Relaxed structures: MgS

In MgS, one Mg atom in 24 (site 4 of 4) was replaced by Li, Al or Hg. All runs used one cell of 48 atoms, in which the atoms and the lattice relaxed.

MgS (P63mc), relaxed in r2SCAN:
{"group": "P6_3mc", "cell": {"a": 4.009, "c": 26.083}, "sites": [["Mg", "2a", 0, 0, 0.0002], ["Mg", "2b", "1/3", "2/3", 0.2498], ["Mg", "2b", "1/3", "2/3", 0.6254], ["Mg", "2b", "1/3", "2/3", 0.875], ["S", "2a", 0, 0, 0.4061], ["S", "2b", "1/3", "2/3", 0.156], ["S", "2b", "1/3", "2/3", 0.5313], ["S", "2b", "1/3", "2/3", 0.7809]]}

Li substituting for Mg (site 4 of 4) in MgS (P63mc), 1 in 24, spin-polarized, relaxed in r2SCAN:
{"group": "P31m", "cell": {"a": 6.931, "c": 26.154}, "sites": [["Li", "1a", 0, 0, 0.8772], ["Mg", "1a", 0, 0, 0.2502], ["Mg", "1a", 0, 0, 0.6245], ["Mg", "2b", "1/3", "2/3", 0.2502], ["Mg", "2b", "1/3", "2/3", 0.6246], ["Mg", "2b", "1/3", "2/3", 0.876], ["Mg", "3c", 0, 0.33, 0.0001], ["Mg", "3c", 0, 0.3334, 0.4995], ["Mg", "3c", 0, 0.6666, 0.3745], ["Mg", "3c", 0, 0.667, 0.1252], ["Mg", "3c", 0, 0.6672, 0.7501], ["S", "1a", 0, 0, 0.3439], ["S", "1a", 0, 0, 0.7182], ["S", "1a", 0, 0, 0.9689], ["S", "2b", "1/3", "2/3", 0.3438], ["S", "2b", "1/3", "2/3", 0.7184], ["S", "2b", "1/3", "2/3", 0.9695], ["S", "3c", 0, 0.3334, 0.5933], ["S", "3c", 0, 0.3337, 0.0943], ["S", "3c", 0, 0.6654, 0.8434], ["S", "3c", 0, 0.6667, 0.4683], ["S", "3c", 0, 0.6667, 0.2191]]}

Li substituting for Mg (site 4 of 4) in MgS (P63mc), 1 in 24, spin-polarized, relaxed in PBEsol:
{"group": "P31m", "cell": {"a": 6.921, "c": 26.056}, "sites": [["Li", "1a", 0, 0, 0.8763], ["Mg", "1a", 0, 0, 0.25], ["Mg", "1a", 0, 0, 0.6248], ["Mg", "2b", "1/3", "2/3", 0.25], ["Mg", "2b", "1/3", "2/3", 0.6251], ["Mg", "2b", "1/3", "2/3", 0.8752], ["Mg", "3c", 0, 0.3301, 0.9995], ["Mg", "3c", 0, 0.3335, 0.4997], ["Mg", "3c", 0, 0.6667, 0.3744], ["Mg", "3c", 0, 0.667, 0.1247], ["Mg", "3c", 0, 0.6675, 0.7509], ["S", "1a", 0, 0, 0.3438], ["S", "1a", 0, 0, 0.7185], ["S", "1a", 0, 0, 0.9685], ["S", "2b", "1/3", "2/3", 0.3438], ["S", "2b", "1/3", "2/3", 0.719], ["S", "2b", "1/3", "2/3", 0.9692], ["S", "3c", 0, 0.3336, 0.5936], ["S", "3c", 0, 0.3336, 0.094], ["S", "3c", 0, 0.6667, 0.2189], ["S", "3c", 0, 0.6668, 0.4684], ["S", "3c", 0, 0.6682, 0.8441]]}

Al substituting for Mg (site 4 of 4) in MgS (P63mc), 1 in 24, spin-polarized, relaxed in r2SCAN:
{"group": "P31m", "cell": {"a": 6.938, "c": 25.969}, "sites": [["Al", "1a", 0, 0, 0.8747], ["Mg", "1a", 0, 0, 0.2495], ["Mg", "1a", 0, 0, 0.6245], ["Mg", "2b", "1/3", "2/3", 0.2498], ["Mg", "2b", "1/3", "2/3", 0.6263], ["Mg", "2b", "1/3", "2/3", 0.875], ["Mg", "3c", 0, 0.3339, 0.5004], ["Mg", "3c", 0, 0.3354, 0.9985], ["Mg", "3c", 0, 0.6654, 0.1239], ["Mg", "3c", 0, 0.6669, 0.3748], ["Mg", "3c", 0, 0.67, 0.7502], ["S", "1a", 0, 0, 0.3437], ["S", "1a", 0, 0, 0.7192], ["S", "1a", 0, 0, 0.9629], ["S", "2b", "1/3", "2/3", 0.3439], ["S", "2b", "1/3", "2/3", 0.7218], ["S", "2b", "1/3", "2/3", 0.968], ["S", "3c", 0, 0.3314, 0.0922], ["S", "3c", 0, 0.3346, 0.5952], ["S", "3c", 0, 0.6663, 0.2182], ["S", "3c", 0, 0.6671, 0.4693], ["S", "3c", 0, 0.6844, 0.8463]]}

Al substituting for Mg (site 4 of 4) in MgS (P63mc), 1 in 24, spin-polarized, relaxed in PBEsol:
{"group": "P31m", "cell": {"a": 6.931, "c": 25.967}, "sites": [["Al", "1a", 0, 0, 0.8761], ["Mg", "1a", 0, 0, 0.2497], ["Mg", "1a", 0, 0, 0.6238], ["Mg", "2b", "1/3", "2/3", 0.2499], ["Mg", "2b", "1/3", "2/3", 0.6256], ["Mg", "2b", "1/3", "2/3", 0.8749], ["Mg", "3c", 0, 0.3338, 0.4999], ["Mg", "3c", 0, 0.336, 0.9992], ["Mg", "3c", 0, 0.6654, 0.1244], ["Mg", "3c", 0, 0.6668, 0.3746], ["Mg", "3c", 0, 0.6701, 0.7499], ["S", "1a", 0, 0, 0.3438], ["S", "1a", 0, 0, 0.7186], ["S", "1a", 0, 0, 0.9643], ["S", "2b", "1/3", "2/3", 0.344], ["S", "2b", "1/3", "2/3", 0.7211], ["S", "2b", "1/3", "2/3", 0.9681], ["S", "3c", 0, 0.3316, 0.0928], ["S", "3c", 0, 0.3345, 0.5946], ["S", "3c", 0, 0.6664, 0.2185], ["S", "3c", 0, 0.6671, 0.469], ["S", "3c", 0, 0.6863, 0.8461]]}

Hg substituting for Mg (site 4 of 4) in MgS (P63mc), 1 in 24, relaxed in r2SCAN:
{"group": "P31m", "cell": {"a": 6.953, "c": 26.16}, "sites": [["Hg", "1a", 0, 0, 0.8762], ["Mg", "1a", 0, 0, 0.2507], ["Mg", "1a", 0, 0, 0.6244], ["Mg", "2b", "1/3", "2/3", 0.2505], ["Mg", "2b", "1/3", "2/3", 0.6238], ["Mg", "2b", "1/3", "2/3", 0.8752], ["Mg", "3c", 0, 0.3331, 0.4993], ["Mg", "3c", 0, 0.3368, 0.0011], ["Mg", "3c", 0, 0.6658, 0.7487], ["Mg", "3c", 0, 0.6666, 0.3745], ["Mg", "3c", 0, 0.6673, 0.1258], ["S", "1a", 0, 0, 0.3442], ["S", "1a", 0, 0, 0.7184], ["S", "1a", 0, 0, 0.974], ["S", "2b", "1/3", "2/3", 0.3441], ["S", "2b", "1/3", "2/3", 0.7174], ["S", "2b", "1/3", "2/3", 0.9691], ["S", "3c", 0, 0.3329, 0.5931], ["S", "3c", 0, 0.3343, 0.0949], ["S", "3c", 0, 0.6543, 0.8423], ["S", "3c", 0, 0.6665, 0.4684], ["S", "3c", 0, 0.6669, 0.2196]]}

Hg substituting for Mg (site 4 of 4) in MgS (P63mc), 1 in 24, relaxed in PBEsol:
{"group": "P31m", "cell": {"a": 6.939, "c": 26.092}, "sites": [["Hg", "1a", 0, 0, 0.8763], ["Mg", "1a", 0, 0, 0.2506], ["Mg", "1a", 0, 0, 0.6243], ["Mg", "2b", "1/3", "2/3", 0.2505], ["Mg", "2b", "1/3", "2/3", 0.6239], ["Mg", "2b", "1/3", "2/3", 0.8751], ["Mg", "3c", 0, 0.3332, 0.4993], ["Mg", "3c", 0, 0.3367, 0.0009], ["Mg", "3c", 0, 0.6663, 0.7488], ["Mg", "3c", 0, 0.6666, 0.3745], ["Mg", "3c", 0, 0.6673, 0.1257], ["S", "1a", 0, 0, 0.3442], ["S", "1a", 0, 0, 0.7183], ["S", "1a", 0, 0, 0.9735], ["S", "2b", "1/3", "2/3", 0.3441], ["S", "2b", "1/3", "2/3", 0.7177], ["S", "2b", "1/3", "2/3", 0.9691], ["S", "3c", 0, 0.333, 0.5932], ["S", "3c", 0, 0.3342, 0.0948], ["S", "3c", 0, 0.6568, 0.8425], ["S", "3c", 0, 0.6665, 0.4684], ["S", "3c", 0, 0.6669, 0.2196]]}
